Relaxed structures: Cu2CdSnSe2Te2

In Cu2CdSnSe2Te2, a fraction x of the Se atoms was replaced by S. Every composition used one cell of 8 atoms with 2 of these sites, and the atoms and the lattice relaxed.

Cu2CdSnSe2Te2 (Fmm2), relaxed in BEEF-vdW (VASP):
{"group": "Fmm2", "cell": {"a": 8.731, "b": 8.774, "c": 12.132}, "sites": [["Cd", "4a", 0, 0, 0.2294], ["Cu", "8b", 0.25, 0.25, 0.4998], ["Se", "8d", 0.2418, 0, 0.5998], ["Sn", "4a", 0, 0, 0.734], ["Te", "8c", 0, 0.2494, 0.8815]]}

Cu2CdSnSe2Te2 (Fmm2), relaxed in PBEsol+D3(BJ) (VASP):
{"group": "Fmm2", "cell": {"a": 8.395, "b": 8.411, "c": 11.683}, "sites": [["Cd", "4a", 0, 0, 0.2276], ["Cu", "8b", 0.25, 0.25, 0.0012], ["Se", "8d", 0.2439, 0, 0.5975], ["Sn", "4a", 0, 0, 0.7343], ["Te", "8c", 0, 0.2477, 0.3833]]}

Cu2CdSnSe2Te2 (Fmm2), relaxed in r2SCAN+SOC (our DFT code):
{"group": "Fmm2", "cell": {"a": 8.551, "b": 8.585, "c": 11.913}, "sites": [["Cd", "4a", 0, 0, 0.2282], ["Cu", "8b", 0.25, 0.25, 0.0007], ["Se", "8d", 0.242, 0, 0.5994], ["Sn", "4a", 0, 0, 0.734], ["Te", "8c", 0, 0.2499, 0.3817]]}

Cu2CdSnSe2Te2 (Fmm2), relaxed in LDA (CP2K):
{"group": "Fmm2", "cell": {"a": 8.43, "b": 8.44, "c": 11.773}, "sites": [["Cd", "4a", 0, 0, 0.2282], ["Cu", "8b", 0.25, 0.25, 0.0014], ["Se", "8d", 0.2434, 0, 0.5982], ["Sn", "4a", 0, 0, 0.7335], ["Te", "8c", 0, 0.2497, 0.3823]]}

Cu2CdSnSeSTe2 (Cm), relaxed in PBEsol (our DFT code):
{"group": "Cm", "cell": {"a": 8.384, "b": 8.391, "c": 7.178, "beta": 125.46}, "sites": [["Cd", "2a", 0.2814, 0.5, 0.5543], ["Cu", "4b", 0.2461, 0.2355, 0.9892], ["S", "2a", 0.1563, 0, 0.7992], ["Se", "2a", 0.1458, 0.5, 0.8106], ["Sn", "2a", 0.2622, 0, 0.5367], ["Te", "4b", 0.1181, 0.253, 0.2347]]}

Cu2CdSnSeSTe2 (Cm), relaxed in BEEF-vdW (VASP):
{"group": "Cm", "cell": {"a": 8.612, "b": 8.674, "c": 7.362, "beta": 125.5}, "sites": [["Cd", "2a", 0.2224, 0, 0.4494], ["Cu", "4b", 0.2523, 0.2674, 0.0089], ["S", "2a", 0.3442, 0.5, 0.2065], ["Se", "2a", 0.358, 0, 0.1916], ["Sn", "2a", 0.2371, 0.5, 0.4631], ["Te", "4b", 0.3797, 0.2497, 0.7615]]}

Cu2CdSnSeSTe2 (Cm), relaxed in PBEsol+D3(BJ) (VASP):
{"group": "Cm", "cell": {"a": 8.288, "b": 8.313, "c": 7.096, "beta": 125.5}, "sites": [["Cd", "2a", 0.281, 0.5, 0.5556], ["Cu", "4b", 0.2462, 0.236, 0.9879], ["S", "2a", 0.1563, 0, 0.7993], ["Se", "2a", 0.1457, 0.5, 0.8122], ["Sn", "2a", 0.2613, 0, 0.5359], ["Te", "4b", 0.1188, 0.2535, 0.2349]]}

Cu2CdSnSeSTe2 (Cm), relaxed in HSE06 (our DFT code):
{"group": "Cm", "cell": {"a": 8.456, "b": 8.568, "c": 7.234, "beta": 125.48}, "sites": [["Cd", "2a", 0.2798, 0.5, 0.5517], ["Cu", "4b", 0.2461, 0.2352, 0.9896], ["S", "2a", 0.1566, 0, 0.7901], ["Se", "2a", 0.1382, 0.5, 0.8035], ["Sn", "2a", 0.2628, 0, 0.5357], ["Te", "4b", 0.1224, 0.2493, 0.2442]]}

Cu2CdSnSeSTe2 (Cm), relaxed in LDA (CP2K):
{"group": "Cm", "cell": {"a": 8.326, "b": 8.336, "c": 7.139, "beta": 125.38}, "sites": [["Cd", "2a", 0.2198, 0, 0.4473], ["Cu", "4b", 0.2545, 0.264, 0.0122], ["S", "2a", 0.3424, 0.5, 0.2003], ["Se", "2a", 0.355, 0, 0.1901], ["Sn", "2a", 0.237, 0.5, 0.4622], ["Te", "4b", 0.3812, 0.2489, 0.7635]]}

Cu2CdSnS2Te2 (Fmm2), relaxed in BEEF-vdW (VASP):
{"group": "Fmm2", "cell": {"a": 8.498, "b": 8.544, "c": 11.874}, "sites": [["Cd", "4a", 0, 0, 0.2195], ["Cu", "8b", 0.25, 0.25, 0.0097], ["S", "8d", 0.2371, 0, 0.5994], ["Sn", "4a", 0, 0, 0.7289], ["Te", "8c", 0, 0.2485, 0.3795]]}

Cu2CdSnS2Te2 (Fmm2), relaxed in HSE06 (our DFT code):
{"group": "Fmm2", "cell": {"a": 8.35, "b": 8.464, "c": 11.665}, "sites": [["Cd", "4a", 0, 0, 0.219], ["Cu", "8b", 0.25, 0.25, 0.01], ["S", "8d", 0.2351, 0, 0.6016], ["Sn", "4a", 0, 0, 0.7298], ["Te", "8c", 0, 0.2494, 0.3768]]}
